HfRh6Au2 (Immm)

This crystal was modelled from TiRh8 (I4/mmm) by replacing 25% of the Rh by Au in an ordered pattern, then replacing Ti by Hf.

Method
The geometry is from r2SCAN (VASP, 450 eV cutoff) under symmetry constraints. Values from PBEsol (GPAW), the machine-learned potential PET-MAD-S 1.6 and SOGGA (VASP) follow a separate relaxation.

Computing times, on virtual CPUs of a shared Intel Xeon server
Method | k-points | One run
r2SCAN (VASP) | 9×9×9 | not given
PBEsol (GPAW) | 9×9×9 | 6.2 min on 8 CPUs
SOGGA (VASP) | 9×9×9 | not given
PET-MAD-S 1.6 | n/a | under 1 s on 1 CPU
One run is the wall time to compute the 9-atom cell from scratch, at fixed geometry with those k-points, plus any analysis of its bands, orbitals and charges, which differs between methods.

SOGGA is a GGA for solids, which keeps the gradient expansion to second order. The density of states is a broadened average over interpolated bands, and can be 20% or more from the value at the Fermi level itself.

Properties
Property | r2SCAN | PBEsol | PET-MAD-S 1.6 | SOGGA
Formation energy (eV/atom) | −0.256 | −0.212 | −0.250 | −0.223
Volume per atom (Å³) | 15.14 | 15.00 | 15.09 | 14.63
Bulk modulus (GPa) | n/a | n/a | 205 | n/a
Density of states at E_F (states/eV per atom) | 1.11 | 1.25 | n/a | 1.20

It has no band gap in r2SCAN, and the states at the Fermi level are mainly Rh d.

Stability
At 0 K, PET-MAD-S 1.6 finds no imaginary vibration in a supercell of 72 atoms.

Structure
The crystal is orthorhombic (Immm). Its primitive cell in extended XYZ format, in Å:
9
Lattice="-4.1861 4.1921 1.9409 4.1861 -4.1921 1.9409 4.1861 4.1921 -1.9409" pbc="T T T"
Hf 0 0 0
Rh 2.801 2.806 0
Rh 1.385 1.386 1.941
Rh 1.385 -1.386 1.941
Rh 2.801 5.578 0
Rh 0 2.692 0
Rh 0 5.692 0
Au 2.803 0 0
Au 5.569 0 0